Trigonal Ti3W3Sb2 from first principles

The starting structure is that of Ta3Sb (Pm-3n), with Ta replaced by equal parts of Ti and W in one ordered arrangement.

Structure relaxed by PBEsol in the program VASP. Relaxed separately: the machine-learned potential PET-MAD-S 1.6.

Computing times, on virtual CPUs of a shared Intel Xeon (Granite Rapids) server
Method | k-points | One run
PBEsol (VASP) | 8×8×8 | not given
r2SCAN (our DFT code) | 8×8×8 | 1.8 min on 4 CPUs
PET-MAD-S 1.6 | n/a | under 1 s on 1 CPU
One run is the wall time to compute the 8-atom cell from scratch, at fixed geometry with those k-points, plus any analysis of its bands, orbitals and charges, which differs between methods.

The density of states is a broadened average over interpolated bands, and can be 20% or more from the value at the Fermi level itself.

data_Ti3W3Sb2
_symmetry_space_group_name_H-M 'R32'
_symmetry_Int_Tables_number 155
_cell_length_a 7.19
_cell_length_b 7.19
_cell_length_c 8.798
_cell_angle_alpha 90
_cell_angle_beta 90
_cell_angle_gamma 120
loop_
_atom_site_label
_atom_site_fract_x
_atom_site_fract_y
_atom_site_fract_z
Ti1 0 0.7403 0.5
Sb1 0 0 0.2629
W1 0 0.2424 0

Formation energy (eV/atom): PBEsol gives −0.177, PET-MAD-S 1.6 gives −0.176
Volume per atom (Å³): PBEsol gives 16.41, PET-MAD-S 1.6 gives 16.73
Bulk modulus (GPa): PET-MAD-S 1.6 gives 176
Density of states at E_F (states/eV per atom): PBEsol gives 0.47

It has no band gap in PBEsol, and the states at the Fermi level are mainly Ti d and W d.

At 0 K, PET-MAD-S 1.6 finds no imaginary vibration in a supercell of 64 atoms.